Relaxed structures: Al2BiSbO8

In Al2BiSbO8, every Al atom was replaced by Sc, Ga or In. Each began in the structure of Al2BiSbO8, and the atoms and the lattice relaxed within its symmetry.

Al2BiSbO8 (Immm), relaxed in HISS+SOC (our DFT code):
{"group": "Immm", "cell": {"a": 6.117, "b": 6.319, "c": 6.437}, "sites": [["Al", "4f", 0.2489, 0.5, 0], ["Bi", "2b", 0, 0.5, 0.5], ["O", "4g", 0, 0.3097, 0], ["O", "4h", 0, 0.1844, 0.5], ["O", "8m", 0.2392, 0, 0.2044], ["Sb", "2a", 0, 0, 0]]}

Al2BiSbO8 (Immm), relaxed in vdW-DF-C09 (SIESTA):
{"group": "Immm", "cell": {"a": 6.335, "b": 6.437, "c": 6.555}, "sites": [["Al", "4f", 0.2478, 0.5, 0], ["Bi", "2b", 0, 0.5, 0.5], ["O", "4g", 0, 0.3154, 0], ["O", "4h", 0, 0.1762, 0.5], ["O", "8m", 0.2379, 0, 0.2086], ["Sb", "2a", 0, 0, 0]]}

Sc2BiSbO8 (Immm), relaxed in r2SCAN (our DFT code):
{"group": "Immm", "cell": {"a": 6.427, "b": 6.662, "c": 6.923}, "sites": [["Bi", "2b", 0, 0.5, 0.5], ["O", "4g", 0, 0.2964, 0], ["O", "4h", 0, 0.1952, 0.5], ["O", "8m", 0.2371, 0, 0.1911], ["Sb", "2a", 0, 0, 0], ["Sc", "4f", 0.2475, 0.5, 0]]}

Sc2BiSbO8 (Immm), relaxed in LDA (VASP):
{"group": "Immm", "cell": {"a": 6.405, "b": 6.63, "c": 6.862}, "sites": [["Bi", "2b", 0, 0.5, 0.5], ["O", "4g", 0, 0.2981, 0], ["O", "4h", 0, 0.1915, 0.5], ["O", "8m", 0.2365, 0, 0.1933], ["Sb", "2a", 0, 0, 0], ["Sc", "4f", 0.247, 0.5, 0]]}

Sc2BiSbO8 (Immm), relaxed in HISS+SOC (our DFT code):
{"group": "Immm", "cell": {"a": 6.366, "b": 6.605, "c": 6.867}, "sites": [["Bi", "2b", 0, 0.5, 0.5], ["O", "4g", 0, 0.2948, 0], ["O", "4h", 0, 0.1987, 0.5], ["O", "8m", 0.2384, 0, 0.1889], ["Sb", "2a", 0, 0, 0], ["Sc", "4f", 0.248, 0.5, 0]]}

Sc2BiSbO8 (Immm), relaxed in HSE06 (VASP):
{"group": "Immm", "cell": {"a": 6.411, "b": 6.654, "c": 6.928}, "sites": [["Bi", "2b", 0, 0.5, 0.5], ["O", "4g", 0, 0.296, 0], ["O", "4h", 0, 0.1968, 0.5], ["O", "8m", 0.238, 0, 0.1898], ["Sb", "2a", 0, 0, 0], ["Sc", "4f", 0.2479, 0.5, 0]]}

Ga2BiSbO8 (Immm), relaxed in LDA (VASP):
{"group": "Immm", "cell": {"a": 6.295, "b": 6.44, "c": 6.589}, "sites": [["Bi", "2b", 0, 0.5, 0.5], ["Ga", "4f", 0.2476, 0.5, 0], ["O", "4g", 0, 0.309, 0], ["O", "4h", 0, 0.1821, 0.5], ["O", "8m", 0.237, 0, 0.2016], ["Sb", "2a", 0, 0, 0]]}

Ga2BiSbO8 (Immm), relaxed in HISS+SOC (our DFT code):
{"group": "Immm", "cell": {"a": 6.206, "b": 6.403, "c": 6.588}, "sites": [["Bi", "2b", 0, 0.5, 0.5], ["Ga", "4f", 0.2483, 0.5, 0], ["O", "4g", 0, 0.3061, 0], ["O", "4h", 0, 0.1881, 0.5], ["O", "8m", 0.239, 0, 0.1978], ["Sb", "2a", 0, 0, 0]]}

Ga2BiSbO8 (Immm), relaxed in HSE06 (VASP):
{"group": "Immm", "cell": {"a": 6.26, "b": 6.457, "c": 6.66}, "sites": [["Bi", "2b", 0, 0.5, 0.5], ["Ga", "4f", 0.2483, 0.5, 0], ["O", "4g", 0, 0.307, 0], ["O", "4h", 0, 0.1866, 0.5], ["O", "8m", 0.2388, 0, 0.1981], ["Sb", "2a", 0, 0, 0]]}

In2BiSbO8 (Immm), relaxed in LDA (VASP):
{"group": "Immm", "cell": {"a": 6.541, "b": 6.69, "c": 6.937}, "sites": [["Bi", "2b", 0, 0.5, 0.5], ["In", "4f", 0.2471, 0.5, 0], ["O", "4g", 0, 0.2953, 0], ["O", "4h", 0, 0.1951, 0.5], ["O", "8m", 0.2366, 0, 0.1879], ["Sb", "2a", 0, 0, 0]]}

In2BiSbO8 (Immm), relaxed in HISS+SOC (our DFT code):
{"group": "Immm", "cell": {"a": 6.446, "b": 6.659, "c": 6.938}, "sites": [["Bi", "2b", 0, 0.5, 0.5], ["In", "4f", 0.2478, 0.5, 0], ["O", "4g", 0, 0.2922, 0], ["O", "4h", 0, 0.2016, 0.5], ["O", "8m", 0.2383, 0, 0.1851], ["Sb", "2a", 0, 0, 0]]}

In2BiSbO8 (Immm), relaxed in HSE06 (VASP):
{"group": "Immm", "cell": {"a": 6.506, "b": 6.714, "c": 7.011}, "sites": [["Bi", "2b", 0, 0.5, 0.5], ["In", "4f", 0.2478, 0.5, 0], ["O", "4g", 0, 0.2933, 0], ["O", "4h", 0, 0.2, 0.5], ["O", "8m", 0.238, 0, 0.1853], ["Sb", "2a", 0, 0, 0]]}

In2BiSbO8 (Immm), relaxed in vdW-DF-C09 (SIESTA):
{"group": "Immm", "cell": {"a": 6.724, "b": 6.775, "c": 7.045}, "sites": [["Bi", "2b", 0, 0.5, 0.5], ["In", "4f", 0.2471, 0.5, 0], ["O", "4g", 0, 0.2983, 0], ["O", "4h", 0, 0.1928, 0.5], ["O", "8m", 0.2374, 0, 0.1882], ["Sb", "2a", 0, 0, 0]]}

Ga2BiSbO8 (Immm), held on the lattice of Al2BiSbO8, relaxed in r2SCAN (our DFT code):
{"group": "Immm", "cell": {"a": 6.183, "b": 6.374, "c": 6.491}, "sites": [["Bi", "2b", 0, 0.5, 0.5], ["Ga", "4f", 0.2478, 0.5, 0], ["O", "4g", 0, 0.307, 0], ["O", "4h", 0, 0.1859, 0.5], ["O", "8m", 0.2381, 0, 0.2018], ["Sb", "2a", 0, 0, 0]]}

Ga2BiSbO8 (Immm), held on the lattice of Al2BiSbO8, relaxed in PBEsol (our DFT code):
{"group": "Immm", "cell": {"a": 6.204, "b": 6.382, "c": 6.514}, "sites": [["Bi", "2b", 0, 0.5, 0.5], ["Ga", "4f", 0.2477, 0.5, 0], ["O", "4g", 0, 0.308, 0], ["O", "4h", 0, 0.1846, 0.5], ["O", "8m", 0.2384, 0, 0.2021], ["Sb", "2a", 0, 0, 0]]}

Ga2BiSbO8 (Immm), held on the lattice of Al2BiSbO8, relaxed in LDA (VASP):
{"group": "Immm", "cell": {"a": 6.19, "b": 6.353, "c": 6.456}, "sites": [["Bi", "2b", 0, 0.5, 0.5], ["Ga", "4f", 0.2473, 0.5, 0], ["O", "4g", 0, 0.3086, 0], ["O", "4h", 0, 0.1828, 0.5], ["O", "8m", 0.2373, 0, 0.2035], ["Sb", "2a", 0, 0, 0]]}

Ga2BiSbO8 (Immm), held on the lattice of Al2BiSbO8, relaxed in HISS+SOC (our DFT code):
{"group": "Immm", "cell": {"a": 6.117, "b": 6.319, "c": 6.437}, "sites": [["Bi", "2b", 0, 0.5, 0.5], ["Ga", "4f", 0.2481, 0.5, 0], ["O", "4g", 0, 0.3057, 0], ["O", "4h", 0, 0.1885, 0.5], ["O", "8m", 0.2391, 0, 0.2003], ["Sb", "2a", 0, 0, 0]]}

Ga2BiSbO8 (Immm), held on the lattice of Al2BiSbO8, relaxed in HSE06 (VASP):
{"group": "Immm", "cell": {"a": 6.162, "b": 6.36, "c": 6.489}, "sites": [["Bi", "2b", 0, 0.5, 0.5], ["Ga", "4f", 0.2481, 0.5, 0], ["O", "4g", 0, 0.3067, 0], ["O", "4h", 0, 0.1872, 0.5], ["O", "8m", 0.2391, 0, 0.2008], ["Sb", "2a", 0, 0, 0]]}
